Eu2IrAl3 (P63/mmc)

The starting structure is that of Eu2IrGa3 (P63/mmc), with Ga replaced by Al.

Method
VASP relaxed the atoms and the lattice in PBE+U, with PBE PAW potentials (Al, Eu, Ir), a 520 eV cutoff, Gaussian smearing of 0.1 eV, U = 6 eV on Eu f and 5×5×3 k-points along the computed cell's own vectors. The spins are collinear and spin–orbit coupling is left out, so no moment has an orbital part. An atom's moment is the part within a sphere round it, so the atoms' moments needn't add up to the cell's. In a test, a search of spin orders like the one below ended with antiparallel spins for three in four known antiferromagnets, and with parallel ones for seven in eight ferromagnets.

Computing times, on virtual CPUs of a shared Intel Xeon server
Method | k-points | Work | Runs | Total CPU time
PBE+U (VASP) | 5×5×3 | 1 cell of 12 atoms, relaxed | 6 | 11 h
A total includes any relaxation, mostly from another method's geometry, and further runs for band edges, spin states, other properties or references, whose cells and meshes can differ.

The PBE+U formation energy is against the pure elements, each relaxed by the same method, and has no fitted corrections. In a test on known compounds, such values lay typically 0.05 eV per atom from measured enthalpies, and over 0.18 in one case of ten. It doesn't show whether the crystal is stable against other compounds.

Structure
The crystal is hexagonal (P63/mmc). Its 12-atom cell in POSCAR format:
Eu2IrAl3
1.0
5.771 0 0
-2.8855 4.9978 0
0 0 8.8034
Al Eu Ir
6 4 2
Direct
0.8444 0.6889 0.25
0.8444 0.1556 0.25
0.1556 0.8444 0.75
0.3111 0.1556 0.25
0.6889 0.8444 0.75
0.1556 0.3111 0.75
0.3333 0.6667 0.4478
0.6667 0.3333 0.9478
0.3333 0.6667 0.0522
0.6667 0.3333 0.5522
0 0 0
0 0 0.5

Spin moments in μB, in the same order of atoms:
PBE+U: 0.00 0.00 0.00 0.00 0.00 0.00 6.74 6.74 6.74 6.74 −0.03 −0.03

Results
Property | Method and value
Net spin moment of the 12-atom cell | PBE+U gives 28.84 μB
Formation energy | PBE+U gives −0.523 eV/atom
Volume | PBE+U gives 21.16 Å³ per atom

In PBE+U the state given has parallel spins, and no gap or one of under 0.1 eV. Its spins started with sizes of 7 μB on Eu. The crystal was first relaxed from a start with parallel spins, and two other patterns of signs were then tried at that geometry. The first state is the one given. The nearest other had antiparallel spins that cancel, and lay 3 meV per atom of Eu above it. So small a difference leaves the true order open. The relaxation kept the symmetry of the atoms and their starting spins. Any distortions of under 0.02 Å were then averaged out.